Triclinic SrCaF2Br2 from first principles

This crystal was derived from SrClBr (P21/m) by replacing 50% of the Sr by Ca in an ordered pattern, then replacing Cl by F.

The geometry is from r2SCAN (500 eV cutoff) under symmetry constraints. Single-point runs followed with the hybrid HSE06. Values from PBEsol follow a separate relaxation.

Computing times, on virtual CPUs of a shared AMD EPYC server
Method | k-points | One run
r2SCAN | 4×4×4 | 2.2 min on 1 CPU
PBEsol | 4×4×4 | 78 s on 1 CPU
HSE06 | 2×2×2 | 52 s on 1 CPU
One run is the wall time to compute the 12-atom cell from scratch, at fixed geometry with those k-points, plus any analysis of its bands, orbitals and charges, which differs between methods.

An atom moved by 0.8 Å as the cell relaxed, so its bonds may not be those that it was built with. The formation energy's elemental references include the Br2 molecule.

data_SrCaF2Br2
_symmetry_space_group_name_H-M 'P-1'
_symmetry_Int_Tables_number 2
_cell_length_a 7.089
_cell_length_b 7.272
_cell_length_c 7.298
_cell_angle_alpha 71.05
_cell_angle_beta 66.78
_cell_angle_gamma 66.72
loop_
_atom_site_label
_atom_site_fract_x
_atom_site_fract_y
_atom_site_fract_z
F1 0.891 0.3775 0.1137
F2 0.1128 0.1366 0.3701
Br1 0.3577 0.5435 0.2795
Br2 0.3569 0.044 0.8055
Ca1 0.2431 0.326 0.0739
Sr1 0.7386 0.1791 0.4282

Band gap (eV): r2SCAN gives 5.42, HSE06 gives 5.97, PBEsol gives 4.68
Formation energy (eV/atom): r2SCAN gives −3.340, PBEsol gives −3.078
Volume per atom (Å³): r2SCAN gives 25.93, PBEsol gives 25.29
Mean static permittivity: r2SCAN gives 6.5, PBEsol gives 6.7
Bulk modulus (GPa): PBEsol gives 26
Harmonic-mean electron mass (m_e): r2SCAN gives 0.408, PBEsol gives 0.391

In r2SCAN the gap is direct; the valence edge is mainly Br p.

At 0 K, r2SCAN finds no imaginary vibration at the zone centre.